Relaxed structures: MgNi5

In MgNi5, every Mg atom was replaced by Li, Zn, Cd or In. Each began in the structure of MgNi5, and the atoms and the lattice relaxed within its symmetry.

ZnNi5 (P-62m), spin-polarized, relaxed in PBEsol (VASP):
{"group": "P-62m", "cell": {"a": 4.287, "c": 4.051}, "sites": [["Ni", "2c", "1/3", "2/3", 0], ["Ni", "3g", 0, 0.3419, 0.5], ["Zn", "1a", 0, 0, 0]]}

ZnNi5 (P-62m), held on the lattice of MgNi5, spin-polarized, relaxed in PBEsol (VASP):
{"group": "P-62m", "cell": {"a": 4.407, "c": 4.043}, "sites": [["Ni", "2c", "1/3", "2/3", 0], ["Ni", "3g", 0, 0.345, 0.5], ["Zn", "1a", 0, 0, 0]]}
